Relaxed structures: Cs2RbScF6

Films of Cs2RbScF6 with (110) faces were cut to different thicknesses. Each has the bulk's composition, and bare surfaces. Indices refer to the conventional cell of the ordered crystal (Fm-3m). The in-plane lattice was held at the bulk's, and all atoms relaxed.

The (110) surface of Cs2RbScF6 (Fm-3m), 6.6 Å film, relaxed in HSE06:
20
Lattice="6.6835 0 0 0 9.452 0 0 0 19.1452" pbc="T T F"
F 1.8 0 6.965
F 4.883 0 6.965
Rb 3.342 4.726 7.624
Cs 0 2.054 8.032
Cs 0 7.398 8.032
Sc 3.342 0 8.197
F 3.342 2.048 8.217
F 3.342 7.404 8.217
F 1.383 4.726 9.394
F 5.301 4.726 9.394
F 1.959 0 9.751
F 4.724 0 9.751
F 0 2.678 10.928
Sc 0 4.726 10.948
F 0 6.774 10.928
Cs 3.342 2.672 11.113
Cs 3.342 6.78 11.113
Rb 0 0 11.522
F 1.541 4.726 12.18
F 5.142 4.726 12.18

The (110) surface of Cs2RbScF6 (Fm-3m), 6.6 Å film, relaxed in PBEsol:
20
Lattice="6.5956 0 0 0 9.3276 0 0 0 19.1452" pbc="T T F"
F 1.755 0 6.977
F 4.841 0 6.977
Rb 3.298 4.664 7.61
Cs 0 2.014 8.096
Cs 0 7.313 8.096
Sc 3.298 0 8.195
F 3.298 2.041 8.214
F 3.298 7.287 8.214
F 1.379 4.664 9.392
F 5.216 4.664 9.392
F 1.919 0 9.753
F 4.677 0 9.753
F 0 2.623 10.931
F 0 6.705 10.931
Cs 3.298 2.65 11.049
Sc 0 4.664 10.95
Cs 3.298 6.678 11.049
Rb 0 0 11.535
F 1.543 4.664 12.168
F 5.053 4.664 12.168

The (110) surface of Cs2RbScF6 (Fm-3m), 6.6 Å film, relaxed in r2SCAN:
20
Lattice="6.627 0 0 0 9.372 0 0 0 19.1452" pbc="T T F"
F 1.774 0 6.942
F 4.853 0 6.942
Rb 3.314 4.686 7.6
Cs 0 2.04 8.074
Cs 0 7.332 8.074
Sc 3.314 0 8.17
F 3.314 2.045 8.198
F 3.314 7.327 8.198
F 1.387 4.686 9.418
F 5.24 4.686 9.418
F 1.927 0 9.728
F 4.7 0 9.728
F 0 2.641 10.948
F 0 6.731 10.948
Sc 0 4.686 10.975
Cs 3.314 2.646 11.071
Cs 3.314 6.726 11.071
Rb 0 0 11.545
F 1.54 4.686 12.203
F 5.087 4.686 12.203

The (110) surface of Cs2RbScF6 (Fm-3m), 9.9 Å film, relaxed in HSE06:
30
Lattice="6.6835 0 0 0 9.452 0 0 0 22.4426" pbc="T T F"
F 1.777 0 6.682
F 4.906 0 6.682
Sc 3.342 0 7.887
Cs 0 2.007 7.933
Rb 3.342 4.726 7.925
Cs 0 7.445 7.933
F 3.342 2.044 8.008
F 3.342 7.407 8.008
F 1.938 0 9.404
F 4.746 0 9.404
F 1.421 4.726 9.764
F 5.262 4.726 9.764
Rb 0 0 11.221
Cs 3.342 2.279 11.221
F 0 2.707 11.221
Sc 0 4.726 11.221
F 0 6.745 11.221
Cs 3.342 7.173 11.221
F 1.421 4.726 12.679
F 5.262 4.726 12.679
F 1.938 0 13.039
F 4.746 0 13.039
F 3.342 2.044 14.435
F 3.342 7.407 14.435
Cs 0 2.007 14.51
Rb 3.342 4.726 14.518
Cs 0 7.445 14.51
Sc 3.342 0 14.555
F 1.777 0 15.76
F 4.906 0 15.76

The (110) surface of Cs2RbScF6 (Fm-3m), 9.9 Å film, relaxed in PBEsol:
30
Lattice="6.5956 0 0 0 9.3276 0 0 0 22.4426" pbc="T T F"
F 1.724 0 6.739
F 4.872 0 6.739
Sc 3.298 0 7.92
Rb 3.298 4.664 7.934
Cs 0 1.975 8.037
Cs 0 7.353 8.037
F 3.298 2.033 8.061
F 3.298 7.294 8.061
F 1.908 0 9.447
F 4.688 0 9.447
F 1.416 4.664 9.767
F 5.18 4.664 9.767
Rb 0 0 11.221
Cs 3.298 2.245 11.221
F 0 2.651 11.221
Sc 0 4.664 11.221
F 0 6.677 11.221
Cs 3.298 7.082 11.221
F 1.416 4.664 12.675
F 5.18 4.664 12.675
F 1.908 0 12.996
F 4.688 0 12.996
Cs 0 1.975 14.405
F 3.298 2.033 14.381
F 3.298 7.294 14.381
Cs 0 7.353 14.405
Sc 3.298 0 14.523
Rb 3.298 4.664 14.508
F 1.724 0 15.704
F 4.872 0 15.704

The (110) surface of Cs2RbScF6 (Fm-3m), 9.9 Å film, relaxed in r2SCAN:
30
Lattice="6.627 0 0 0 9.372 0 0 0 22.4426" pbc="T T F"
F 1.74 0 6.718
F 4.887 0 6.718
Sc 3.314 0 7.907
Rb 3.314 4.686 7.895
Cs 0 2.012 8.031
Cs 0 7.36 8.031
F 3.314 2.04 8.05
F 3.314 7.332 8.05
F 1.922 0 9.435
F 4.705 0 9.435
F 1.418 4.686 9.762
F 5.209 4.686 9.762
Rb 0 0 11.221
Cs 3.314 2.27 11.221
F 0 2.67 11.221
Sc 0 4.686 11.221
F 0 6.702 11.221
Cs 3.314 7.102 11.221
F 1.418 4.686 12.681
F 5.209 4.686 12.681
F 1.922 0 13.007
F 4.705 0 13.007
Cs 0 2.012 14.412
F 3.314 2.04 14.393
F 3.314 7.332 14.393
Cs 0 7.36 14.412
Sc 3.314 0 14.535
Rb 3.314 4.686 14.547
F 1.74 0 15.725
F 4.887 0 15.725

The (110) surface of Cs2RbScF6 (Fm-3m), 13.2 Å film, relaxed in HSE06:
40
Lattice="6.6835 0 0 0 9.452 0 0 0 25.7401" pbc="T T F"
F 1.792 0 6.771
F 4.891 0 6.771
Rb 3.342 4.726 7.696
Sc 3.342 0 7.988
Cs 0 2.013 7.986
Cs 0 7.439 7.986
F 3.342 2.045 8.092
F 3.342 7.407 8.092
F 1.947 0 9.526
F 4.737 0 9.526
F 1.401 4.726 9.496
F 5.282 4.726 9.496
F 0 2.702 11.001
Sc 0 4.726 10.973
F 0 6.75 11.001
Cs 3.342 2.34 11.136
Cs 3.342 7.112 11.136
Rb 0 0 11.422
F 1.457 4.726 12.371
F 5.227 4.726 12.371
F 1.885 0 13.369
F 4.799 0 13.369
Rb 3.342 4.726 14.318
Cs 0 2.386 14.604
Cs 0 7.066 14.604
F 3.342 2.024 14.739
F 3.342 7.428 14.739
Sc 3.342 0 14.767
F 1.941 0 16.244
F 4.743 0 16.244
F 1.395 4.726 16.214
F 5.288 4.726 16.214
F 0 2.681 17.648
F 0 6.771 17.648
Cs 3.342 2.713 17.755
Sc 0 4.726 17.752
Cs 3.342 6.739 17.755
Rb 0 0 18.044
F 1.55 4.726 18.969
F 5.134 4.726 18.969

The (110) surface of Cs2RbScF6 (Fm-3m), 13.2 Å film, relaxed in PBEsol:
40
Lattice="6.5956 0 0 0 9.3276 0 0 0 25.7401" pbc="T T F"
F 1.747 0 6.827
F 4.848 0 6.827
Rb 3.298 4.664 7.68
Sc 3.298 0 8.032
Cs 0 1.975 8.072
F 3.298 2.037 8.142
F 3.298 7.291 8.142
Cs 0 7.353 8.072
F 1.396 4.664 9.479
F 5.2 4.664 9.479
F 1.911 0 9.575
F 4.685 0 9.575
F 0 2.646 10.989
Sc 0 4.664 10.959
F 0 6.681 10.989
Cs 3.298 2.347 11.102
Cs 3.298 6.981 11.102
Rb 0 0 11.461
F 1.467 4.664 12.334
F 5.128 4.664 12.334
F 1.831 0 13.407
F 4.765 0 13.407
Rb 3.298 4.664 14.279
Cs 0 2.317 14.638
Cs 0 7.011 14.638
Sc 3.298 0 14.781
F 3.298 2.017 14.751
F 3.298 7.31 14.751
F 1.387 4.664 16.165
F 5.208 4.664 16.165
F 1.902 0 16.261
F 4.693 0 16.261
F 0 2.627 17.598
F 0 6.701 17.598
Cs 3.298 2.689 17.668
Sc 0 4.664 17.708
Cs 3.298 6.639 17.668
Rb 0 0 18.06
F 1.55 4.664 18.913
F 5.045 4.664 18.913

The (110) surface of Cs2RbScF6 (Fm-3m), 13.2 Å film, relaxed in r2SCAN:
40
Lattice="6.627 0 0 0 9.372 0 0 0 25.7401" pbc="T T F"
F 1.762 0 6.805
F 4.865 0 6.805
Rb 3.314 4.686 7.701
Sc 3.314 0 8.018
Cs 0 2.008 8.063
F 3.314 2.041 8.143
F 3.314 7.331 8.143
Cs 0 7.364 8.063
F 1.403 4.686 9.526
F 5.224 4.686 9.526
F 1.921 0 9.558
F 4.706 0 9.558
F 0 2.665 11.042
Sc 0 4.686 10.999
F 0 6.707 11.042
Cs 3.314 2.316 11.178
Cs 3.314 7.056 11.178
Rb 0 0 11.43
F 1.449 4.686 12.4
F 5.178 4.686 12.4
F 1.864 0 13.34
F 4.763 0 13.34
Rb 3.314 4.686 14.31
Cs 0 2.37 14.562
Cs 0 7.002 14.562
Sc 3.314 0 14.741
F 3.314 2.021 14.698
F 3.314 7.351 14.698
F 1.911 0 16.214
F 4.716 0 16.214
F 1.392 4.686 16.182
F 5.235 4.686 16.182
F 0 2.645 17.597
F 0 6.727 17.597
Cs 3.314 2.678 17.677
Sc 0 4.686 17.722
Cs 3.314 6.694 17.677
Rb 0 0 18.04
F 1.551 4.686 18.935
F 5.076 4.686 18.935
